Ta3SiGe4 (P-43m)

This crystal was modelled from SiGe (F-43m) by replacing 75% of the Si by Sn in an ordered pattern, then replacing Sn by Ta.

Structure relaxed by PBE in our DFT code. Relaxed separately: the machine-learned potential PET-OMat-S, r2SCAN (our DFT code) and WC (Quantum ESPRESSO).

Computing times, on virtual CPUs of a shared Intel Xeon (Granite Rapids) server
Method | k-points | One run
PBE (our DFT code) | 6×6×6 | 56 s on 1 CPU
WC (Quantum ESPRESSO) | 6×6×6 | not given
r2SCAN (our DFT code) | 6×6×6 | 33 s on 1 CPU
PET-OMat-S | n/a | under 1 s on 1 CPU
One run is the wall time to compute the 8-atom cell from scratch, at fixed geometry with those k-points, plus any analysis of its bands, orbitals and charges, which differs between methods.

A machine-learned potential finds that this structure, once disturbed, distorts and gains at least 804 meV per atom. The density of states is a broadened average over interpolated bands, and can be 20% or more from the value at the Fermi level itself.

The crystal is cubic, P-43m (No. 215), with a = 5.820 Å. Its sites are Ta 3c (0, 1/2, 1/2); Si 1a (0, 0, 0); Ge 4e (0.241, 0.241, 0.759).

Property | PBE | PET-OMat-S | r2SCAN | WC
Formation energy (eV/atom) | 0.868 | 0.863 | 0.853 | 0.888
Volume per atom (Å³) | 24.64 | 24.57 | 24.13 | 23.76
Density of states at E_F (states/eV per atom) | 0.70 | n/a | 0.69 | 0.67
Highest phonon at Γ (cm⁻¹) | 289 | 306 | 301 | n/a

It has no band gap in PBE, and the states at the Fermi level are mainly Ta d.

At 0 K, PBE finds it unstable, with imaginary vibration at the zone centre (down to 38i cm⁻¹). In PBE it is unstable against its elements.